Computed properties of In3Ga2AlP6 (Pmm2)

In3Ga2AlP6 was built from In3Ga2AlSb6 (Pmm2; itself made from InSb by substitution) by replacing Sb by P.

Structure relaxed by r2SCAN in our DFT code. Also run on that structure: the hybrid HSE06 (VASP).

Computing times, on virtual CPUs of a shared AMD EPYC server
Method | k-points | One run
r2SCAN (our DFT code) | 6×6×2 | 73 s on 1 CPU
B3PW91 (VASP) | 3×3×1 | not given
HSE06 (VASP) | 3×3×1 | not given
One run is the wall time to compute the 12-atom cell from scratch, at fixed geometry with those k-points, plus any analysis of its bands, orbitals and charges, which differs between methods.

The formation energy's elemental references include orthorhombic P. For the thermal conductivity, force constants were fitted to randomly displaced supercells, with k-meshes of their own, for the phonons' Boltzmann equation with three-phonon, four-phonon and isotope scattering. The crystal is perfect, ordered and at its 0 K volume, and conduction and scattering by electrons are left out. With r2SCAN or PBEsol, half of about 90 measured crystals came within a fifth and nine in ten within a factor of 2, not counting the softest and most anharmonic, for which no value is given. A random alloy can conduct several times less than an ordered one, and tens of times less if its masses differ widely. A learned potential lacks long-range dipole forces, and is typically 10 to 25% from DFT.

{"space_group": "Pmm2 (No. 25)", "abc_angstrom": [4.009, 4.009, 17.116], "angles": [90, 90, 90], "sites": [["Al", "1a", 0, 0, 0.0044], ["Ga", "1a", 0, 0, 0.3376], ["Ga", "1d", 0.5, 0.5, 0.4914], ["In", "1d", 0.5, 0.5, 0.171], ["In", "1a", 0, 0, 0.6581], ["In", "1d", 0.5, 0.5, 0.8377], ["P", "1c", 0.5, 0, 0.2614], ["P", "1b", 0, 0.5, 0.4145], ["P", "1c", 0.5, 0, 0.5675], ["P", "1b", 0, 0.5, 0.7478], ["P", "1c", 0.5, 0, 0.9285], ["P", "1b", 0, 0.5, 0.0802]]}

Property | Method and value
Band gap (eV) | r2SCAN gives 1.64, HSE06 gives 2.08
Formation energy (eV/atom) | r2SCAN gives −0.464
Volume per atom (Å³) | r2SCAN gives 22.93
Mean lattice thermal conductivity at 300 K (W/(m K)) | r2SCAN gives 30.4

In r2SCAN the gap is direct; the valence edge is mainly P p; the conduction edge is mainly P s and Ga s. PBEsol in our DFT code disagrees on the formation energy, giving −0.317 eV/atom. Local-orbital LDA in the program SIESTA disagrees on the band gap, giving 1.11 eV.

At 0 K, r2SCAN finds no imaginary vibration at the zone centre.